Relaxed structures: SrF2

Hydrostatic pressure was applied to SrF2. The atoms and the lattice relaxed at each pressure.

SrF2 (P63/mmc), unstable to distortion according to a learned potential, relaxed in HSE06 (VASP):
{"group": "P6_3/mmc", "cell": {"a": 4.129, "c": 5.844}, "sites": [["F", "2a", 0, 0, 0], ["F", "2d", "1/3", "2/3", 0.75], ["Sr", "2c", "1/3", "2/3", 0.25]]}

SrF2 (P63/mmc), unstable to distortion according to a learned potential, relaxed in PBEsol (VASP):
{"group": "P6_3/mmc", "cell": {"a": 4.108, "c": 5.692}, "sites": [["F", "2a", 0, 0, 0], ["F", "2d", "1/3", "2/3", 0.75], ["Sr", "2c", "1/3", "2/3", 0.25]]}

SrF2 (P63/mmc), unstable to distortion according to a learned potential, relaxed in LDA (Quantum ESPRESSO):
{"group": "P6_3/mmc", "cell": {"a": 4.05, "c": 5.49}, "sites": [["F", "2a", 0, 0, 0], ["F", "2d", "1/3", "2/3", 0.75], ["Sr", "2c", "1/3", "2/3", 0.25]]}

SrF2 (P63/mmc), unstable to distortion according to a learned potential, relaxed in r2SCAN-L (VASP):
{"group": "P6_3/mmc", "cell": {"a": 4.133, "c": 5.683}, "sites": [["F", "2a", 0, 0, 0], ["F", "2d", "1/3", "2/3", 0.75], ["Sr", "2c", "1/3", "2/3", 0.25]]}

SrF2 (P63/mmc), at 3 GPa, relaxed in HSE06 (VASP):
{"group": "P6_3/mmc", "cell": {"a": 4.107, "c": 5.639}, "sites": [["F", "2a", 0, 0, 0], ["F", "2d", "1/3", "2/3", 0.75], ["Sr", "2c", "1/3", "2/3", 0.25]]}

SrF2 (P63/mmc), at 3 GPa, relaxed in PBEsol (VASP):
{"group": "P6_3/mmc", "cell": {"a": 4.084, "c": 5.522}, "sites": [["F", "2a", 0, 0, 0], ["F", "2d", "1/3", "2/3", 0.75], ["Sr", "2c", "1/3", "2/3", 0.25]]}

SrF2 (P63/mmc), at 3 GPa, relaxed in r2SCAN (VASP):
{"group": "P6_3/mmc", "cell": {"a": 4.11, "c": 5.524}, "sites": [["F", "2a", 0, 0, 0], ["F", "2d", "1/3", "2/3", 0.75], ["Sr", "2c", "1/3", "2/3", 0.25]]}

SrF2 (P63/mmc), at 3 GPa, relaxed in LDA (Quantum ESPRESSO):
{"group": "P6_3/mmc", "cell": {"a": 4.027, "c": 5.369}, "sites": [["F", "2a", 0, 0, 0], ["F", "2d", "1/3", "2/3", 0.75], ["Sr", "2c", "1/3", "2/3", 0.25]]}

SrF2 (P63/mmc), at 6 GPa, relaxed in HSE06 (VASP):
{"group": "P6_3/mmc", "cell": {"a": 4.084, "c": 5.501}, "sites": [["F", "2a", 0, 0, 0], ["F", "2d", "1/3", "2/3", 0.75], ["Sr", "2c", "1/3", "2/3", 0.25]]}

SrF2 (P63/mmc), at 6 GPa, relaxed in PBEsol (VASP):
{"group": "P6_3/mmc", "cell": {"a": 4.061, "c": 5.404}, "sites": [["F", "2a", 0, 0, 0], ["F", "2d", "1/3", "2/3", 0.75], ["Sr", "2c", "1/3", "2/3", 0.25]]}

SrF2 (P63/mmc), at 6 GPa, relaxed in r2SCAN (VASP):
{"group": "P6_3/mmc", "cell": {"a": 4.085, "c": 5.416}, "sites": [["F", "2a", 0, 0, 0], ["F", "2d", "1/3", "2/3", 0.75], ["Sr", "2c", "1/3", "2/3", 0.25]]}

SrF2 (P63/mmc), at 6 GPa, relaxed in LDA (Quantum ESPRESSO):
{"group": "P6_3/mmc", "cell": {"a": 4.005, "c": 5.278}, "sites": [["F", "2a", 0, 0, 0], ["F", "2d", "1/3", "2/3", 0.75], ["Sr", "2c", "1/3", "2/3", 0.25]]}

SrF2 (P63/mmc), at 12 GPa, relaxed in HSE06 (VASP):
{"group": "P6_3/mmc", "cell": {"a": 4.04, "c": 5.316}, "sites": [["F", "2a", 0, 0, 0], ["F", "2d", "1/3", "2/3", 0.75], ["Sr", "2c", "1/3", "2/3", 0.25]]}

SrF2 (P63/mmc), at 12 GPa, relaxed in PBEsol (VASP):
{"group": "P6_3/mmc", "cell": {"a": 4.017, "c": 5.24}, "sites": [["F", "2a", 0, 0, 0], ["F", "2d", "1/3", "2/3", 0.75], ["Sr", "2c", "1/3", "2/3", 0.25]]}

SrF2 (P63/mmc), at 12 GPa, relaxed in r2SCAN (VASP):
{"group": "P6_3/mmc", "cell": {"a": 4.04, "c": 5.261}, "sites": [["F", "2a", 0, 0, 0], ["F", "2d", "1/3", "2/3", 0.75], ["Sr", "2c", "1/3", "2/3", 0.25]]}

SrF2 (P63/mmc), at 12 GPa, relaxed in LDA (Quantum ESPRESSO):
{"group": "P6_3/mmc", "cell": {"a": 3.964, "c": 5.145}, "sites": [["F", "2a", 0, 0, 0], ["F", "2d", "1/3", "2/3", 0.75], ["Sr", "2c", "1/3", "2/3", 0.25]]}

SrF2 (P63/mmc), at 12 GPa, relaxed in r2SCAN-L (VASP):
{"group": "P6_3/mmc", "cell": {"a": 4.037, "c": 5.255}, "sites": [["F", "2a", 0, 0, 0], ["F", "2d", "1/3", "2/3", 0.75], ["Sr", "2c", "1/3", "2/3", 0.25]]}
